Relaxed structures: PNO

The amount of As in PNO was varied, by putting it in place of one N atom in cells of 48, 24 and 12 atoms. In each cell the atoms and the lattice relaxed.

PNO (Cc), relaxed in r2SCAN+D3(BJ)-ATM:
{"group": "Cc", "cell": {"a": 6.499, "b": 6.52, "c": 4.598, "beta": 130.59}, "sites": [["N", "4a", 0.1897, 0.3227, 0.2517], ["O", "4a", 0.0741, 0.0631, 0.7474], ["P", "4a", 0.4999, 0.36, 0.5001]]}

As substituting for N in PNO (Cc), 12.5% As, relaxed in HSE06:
24
Lattice="0.0944 6.8216 0.1285 0.6479 0.1423 7.0768 6.4015 -3.3875 -3.4777" pbc="T T T"
O 6.242 3.083 -2.443
P 4.952 2.429 -1.763
N 5.405 1.182 -0.931
O 4.534 3.686 -0.859
O 1.385 0.535 -0.684
N 2.234 4.821 -0.645
P 6.655 0.944 0.002
P 0.098 1.014 0.151
P 3.481 4.317 0.154
O 6.384 -0.4 0.846
O 3.047 2.995 0.93
N 4.07 -1.506 0.994
N 0.584 2.128 1.116
As 6.821 2.804 1.105
P 5.253 -0.945 1.83
P 1.882 2.485 1.896
O 4.82 0.395 2.567
O 1.563 3.835 2.698
N 2.473 1.386 2.815
N 5.926 -1.887 2.862
P 3.794 1.081 3.574
N 4.468 2.296 4.28
O 3.527 -0.118 4.595
P 2.277 -0.645 5.477

As substituting for N in PNO (Cc), 12.5% As, relaxed in PBEsol:
24
Lattice="0.092 6.7987 0.1317 0.6398 0.1447 7.0914 6.3663 -3.3793 -3.4902" pbc="T T T"
O 6.241 3.042 -2.448
P 4.922 2.416 -1.764
N 5.351 1.152 -0.927
O 4.539 3.709 -0.868
O 1.409 0.556 -0.686
N 2.174 4.767 -0.651
P 6.625 0.954 0.008
P 3.451 4.308 0.148
P 0.1 1.01 0.151
O 6.39 -0.421 0.85
O 3.065 2.959 0.934
N 4.014 -1.454 0.981
N 0.552 2.157 1.111
As 6.733 2.824 1.116
P 5.224 -0.941 1.827
P 1.869 2.476 1.899
O 4.835 0.42 2.578
O 1.587 3.849 2.703
N 2.428 1.342 2.815
N 5.861 -1.928 2.856
P 3.765 1.073 3.583
N 4.408 2.314 4.295
O 3.524 -0.154 4.598
P 2.238 -0.648 5.482

As substituting for N in PNO (Cc), 12.5% As, relaxed in r2SCAN:
24
Lattice="0.0966 6.7888 0.1377 0.6505 0.1514 7.0711 6.3557 -3.3733 -3.473" pbc="T T T"
O 6.226 3.046 -2.431
P 4.917 2.416 -1.753
N 5.348 1.163 -0.913
O 4.524 3.699 -0.862
O 1.39 0.554 -0.693
N 2.189 4.776 -0.626
P 6.615 0.944 0.012
P 0.096 1.013 0.154
P 3.459 4.301 0.162
O 6.373 -0.416 0.853
O 3.059 2.96 0.936
N 4.023 -1.469 0.992
N 0.568 2.139 1.117
As 6.764 2.801 1.115
P 5.219 -0.936 1.834
P 1.875 2.473 1.898
O 4.816 0.423 2.562
O 1.577 3.839 2.692
N 2.441 1.362 2.821
N 5.86 -1.889 2.878
P 3.774 1.082 3.576
N 4.426 2.31 4.287
O 3.53 -0.136 4.591
P 2.26 -0.639 5.472

As substituting for N in PNO (Cc), 12.5% As, relaxed in r2SCAN+D3(BJ)-ATM:
24
Lattice="0.0944 6.7461 0.1386 0.6459 0.1516 7.0593 6.3089 -3.3542 -3.4675" pbc="T T T"
O 6.193 3.014 -2.427
P 4.878 2.4 -1.747
N 5.299 1.141 -0.911
O 4.503 3.691 -0.861
O 1.391 0.557 -0.695
N 2.15 4.726 -0.626
P 6.57 0.939 0.013
P 0.096 1.007 0.153
P 3.429 4.277 0.161
O 6.343 -0.423 0.855
O 3.055 2.93 0.936
N 3.975 -1.435 0.987
N 0.554 2.141 1.11
As 6.697 2.792 1.114
P 5.18 -0.928 1.831
P 1.863 2.456 1.894
O 4.801 0.434 2.565
O 1.581 3.824 2.688
N 2.412 1.334 2.813
N 5.802 -1.893 2.875
P 3.744 1.073 3.573
N 4.373 2.309 4.289
O 3.512 -0.152 4.58
P 2.238 -0.639 5.46

As substituting for N in PNO (Cc), 25% As, relaxed in HSE06:
12
Lattice="-0.4528 -3.6915 -3.711 -0.2527 3.3716 -3.4221 6.8271 0.2003 0.1757" pbc="T T T"
O 5.83 -0.568 -6.114
P 4.575 -1.235 -5.388
O 4.027 0.049 -4.597
N 5.093 -2.327 -4.398
N 1.875 1.318 -4.173
P 6.359 -2.564 -3.487
P 3.2 0.848 -3.483
N 4.014 1.952 -2.749
O 2.862 -0.344 -2.48
As 6.477 -0.682 -2.445
P 1.608 -0.864 -1.601
O 1.335 0.48 -0.712

As substituting for N in PNO (Cc), 25% As, relaxed in PBEsol:
12
Lattice="-0.4361 -3.6853 -3.7256 -0.2488 3.3586 -3.4274 6.7458 0.1905 0.1652" pbc="T T T"
O 5.83 -0.599 -6.135
P 4.546 -1.249 -5.42
O 4.008 0.056 -4.638
N 5.042 -2.367 -4.428
N 1.805 1.274 -4.193
P 6.321 -2.545 -3.491
P 3.154 0.827 -3.509
N 3.957 1.953 -2.778
O 2.845 -0.393 -2.51
As 6.324 -0.66 -2.419
P 1.563 -0.858 -1.603
O 1.377 0.517 -0.707

As substituting for N in PNO (Cc), 25% As, relaxed in r2SCAN:
12
Lattice="-0.4553 -3.6938 -3.7147 -0.251 3.3539 -3.4063 6.7925 0.2052 0.1799" pbc="T T T"
O 5.821 -0.599 -6.098
P 4.545 -1.244 -5.377
O 4.018 0.065 -4.602
N 5.036 -2.34 -4.375
N 1.84 1.289 -4.147
P 6.323 -2.56 -3.481
P 3.183 0.84 -3.472
N 3.981 1.961 -2.74
O 2.873 -0.371 -2.473
As 6.434 -0.679 -2.444
P 1.595 -0.869 -1.6
O 1.339 0.495 -0.724

As substituting for N in PNO (Cc), 25% As, relaxed in r2SCAN+D3(BJ)-ATM:
12
Lattice="-0.4486 -3.6808 -3.7111 -0.2498 3.3343 -3.395 6.7343 0.2009 0.1781" pbc="T T T"
O 5.795 -0.613 -6.082
P 4.51 -1.247 -5.368
O 3.991 0.066 -4.601
N 4.989 -2.347 -4.364
N 1.804 1.263 -4.137
P 6.28 -2.551 -3.472
P 3.153 0.827 -3.468
N 3.939 1.956 -2.738
O 2.857 -0.389 -2.475
As 6.359 -0.672 -2.436
P 1.576 -0.865 -1.597
O 1.347 0.504 -0.723
